Relaxed structures: TaB

Shear strain was applied to TaB between [100] and [010]. The strain is the decrease of the right angle between them, in hundredths of a radian. Only the atoms relaxed in the strained cells.

TaB (Cmcm), relaxed in r2SCAN-L (VASP):
{"group": "Cmcm", "cell": {"a": 3.286, "b": 8.703, "c": 3.158}, "sites": [["B", "4c", 0, 0.4402, 0.75], ["Ta", "4c", 0, 0.1455, 0.75]]}

TaB (Cmcm), relaxed in HSE03 (our DFT code):
{"group": "Cmcm", "cell": {"a": 3.275, "b": 8.681, "c": 3.152}, "sites": [["B", "4c", 0, 0.4402, 0.75], ["Ta", "4c", 0, 0.1455, 0.75]]}

TaB (Cmcm), +1.5% shear strain between [100] and [010], relaxed in r2SCAN (our DFT code):
{"group": "P2_1/m", "cell": {"a": 3.277, "b": 3.155, "c": 4.619, "beta": 109.91}, "sites": [["B", "2e", 0.441, 0.25, 0.8801], ["Ta", "2e", 0.1438, 0.25, 0.2907]]}

TaB (Cmcm), +1.5% shear strain between [100] and [010], relaxed in PBEsol (our DFT code):
{"group": "P2_1/m", "cell": {"a": 3.264, "b": 3.145, "c": 4.6, "beta": 109.92}, "sites": [["B", "2e", 0.4408, 0.25, 0.8798], ["Ta", "2e", 0.144, 0.25, 0.2911]]}

TaB (Cmcm), +1.5% shear strain between [100] and [010], relaxed in r2SCAN-L (VASP):
{"group": "P2_1/m", "cell": {"a": 3.287, "b": 3.158, "c": 4.628, "beta": 109.93}, "sites": [["B", "2e", 0.4411, 0.25, 0.8803], ["Ta", "2e", 0.144, 0.25, 0.291]]}

TaB (Cmcm), +1.5% shear strain between [100] and [010], relaxed in HSE06 (our DFT code):
{"group": "P2_1/m", "cell": {"a": 3.273, "b": 3.152, "c": 4.614, "beta": 109.91}, "sites": [["B", "2e", 0.4411, 0.25, 0.8801], ["Ta", "2e", 0.1438, 0.25, 0.291]]}

TaB (Cmcm), +1.5% shear strain between [100] and [010], relaxed in HSE03 (our DFT code):
{"group": "P2_1/m", "cell": {"a": 3.275, "b": 3.152, "c": 4.616, "beta": 109.91}, "sites": [["B", "2e", 0.4411, 0.25, 0.8803], ["Ta", "2e", 0.1439, 0.25, 0.2909]]}

TaB (Cmcm), +3% shear strain between [100] and [010], relaxed in r2SCAN (our DFT code):
{"group": "P2_1/m", "cell": {"a": 3.277, "b": 3.155, "c": 4.596, "beta": 109.16}, "sites": [["B", "2e", 0.4419, 0.25, 0.88], ["Ta", "2e", 0.1422, 0.25, 0.2907]]}

TaB (Cmcm), +3% shear strain between [100] and [010], relaxed in PBEsol (our DFT code):
{"group": "P2_1/m", "cell": {"a": 3.264, "b": 3.145, "c": 4.577, "beta": 109.16}, "sites": [["B", "2e", 0.4415, 0.25, 0.8797], ["Ta", "2e", 0.1425, 0.25, 0.291]]}

TaB (Cmcm), +3% shear strain between [100] and [010], relaxed in r2SCAN-L (VASP):
{"group": "P2_1/m", "cell": {"a": 3.287, "b": 3.158, "c": 4.606, "beta": 109.18}, "sites": [["B", "2e", 0.4419, 0.25, 0.8802], ["Ta", "2e", 0.1425, 0.25, 0.2909]]}

TaB (Cmcm), +3% shear strain between [100] and [010], relaxed in HSE06 (our DFT code):
{"group": "P2_1/m", "cell": {"a": 3.273, "b": 3.152, "c": 4.591, "beta": 109.15}, "sites": [["B", "2e", 0.4419, 0.25, 0.8799], ["Ta", "2e", 0.1423, 0.25, 0.291]]}

TaB (Cmcm), +3% shear strain between [100] and [010], relaxed in HSE03 (our DFT code):
{"group": "P2_1/m", "cell": {"a": 3.275, "b": 3.152, "c": 4.593, "beta": 109.16}, "sites": [["B", "2e", 0.442, 0.25, 0.8801], ["Ta", "2e", 0.1424, 0.25, 0.2909]]}

TaB (Cmcm), +4.5% shear strain between [100] and [010], relaxed in r2SCAN (our DFT code):
{"group": "P2_1/m", "cell": {"a": 3.278, "b": 3.155, "c": 4.574, "beta": 108.4}, "sites": [["B", "2e", 0.4427, 0.25, 0.8798], ["Ta", "2e", 0.1407, 0.25, 0.2906]]}

TaB (Cmcm), +4.5% shear strain between [100] and [010], relaxed in PBEsol (our DFT code):
{"group": "P2_1/m", "cell": {"a": 3.265, "b": 3.145, "c": 4.555, "beta": 108.4}, "sites": [["B", "2e", 0.4423, 0.25, 0.8795], ["Ta", "2e", 0.141, 0.25, 0.2909]]}

TaB (Cmcm), +4.5% shear strain between [100] and [010], relaxed in r2SCAN-L (VASP):
{"group": "P2_1/m", "cell": {"a": 3.287, "b": 3.158, "c": 4.583, "beta": 108.42}, "sites": [["B", "2e", 0.4427, 0.25, 0.88], ["Ta", "2e", 0.1411, 0.25, 0.2908]]}

TaB (Cmcm), +4.5% shear strain between [100] and [010], relaxed in HSE06 (our DFT code):
{"group": "P2_1/m", "cell": {"a": 3.273, "b": 3.152, "c": 4.568, "beta": 108.39}, "sites": [["B", "2e", 0.4427, 0.25, 0.8797], ["Ta", "2e", 0.1409, 0.25, 0.2909]]}

TaB (Cmcm), +4.5% shear strain between [100] and [010], relaxed in HSE03 (our DFT code):
{"group": "P2_1/m", "cell": {"a": 3.276, "b": 3.152, "c": 4.571, "beta": 108.4}, "sites": [["B", "2e", 0.4428, 0.25, 0.8799], ["Ta", "2e", 0.141, 0.25, 0.2909]]}

TaB (Cmcm), +4.5% shear strain between [100] and [010], relaxed in rev-vdW-DF2 (CP2K):
{"group": "P2_1/m", "cell": {"a": 3.28, "b": 3.154, "c": 4.575, "beta": 108.41}, "sites": [["B", "2e", 0.4421, 0.25, 0.8793], ["Ta", "2e", 0.1414, 0.25, 0.291]]}
